Relaxed structures: SrSi2

In SrSi2, every Sr atom was replaced by Na, Ca, Ba or La. Each began in the structure of SrSi2, and the atoms and the lattice relaxed within its symmetry.

SrSi2 (P4132), relaxed in PBE+D3(BJ) (Quantum ESPRESSO):
{"group": "P4_132", "cell": {"a": 6.477}, "sites": [["Si", "8c", 0.077, 0.077, 0.077], ["Sr", "4a", 0.125, 0.625, 0.875]]}

NaSi2 (P4132), relaxed in PBEsol (VASP):
{"group": "P4_132", "cell": {"a": 6.366}, "sites": [["Na", "4a", 0.125, 0.625, 0.875], ["Si", "8c", 0.083, 0.083, 0.083]]}

LaSi2 (P4132), unstable to distortion according to a learned potential, relaxed in PBE+D3(BJ) (Quantum ESPRESSO):
{"group": "P4_132", "cell": {"a": 6.361}, "sites": [["La", "4a", 0.125, 0.625, 0.875], ["Si", "8c", 0.0755, 0.0755, 0.0755]]}

BaSi2 (P4132), held on the lattice of SrSi2, relaxed in PBEsol (VASP):
{"group": "P4_132", "cell": {"a": 6.493}, "sites": [["Ba", "4a", 0.125, 0.625, 0.875], ["Si", "8c", 0.0806, 0.0806, 0.0806]]}
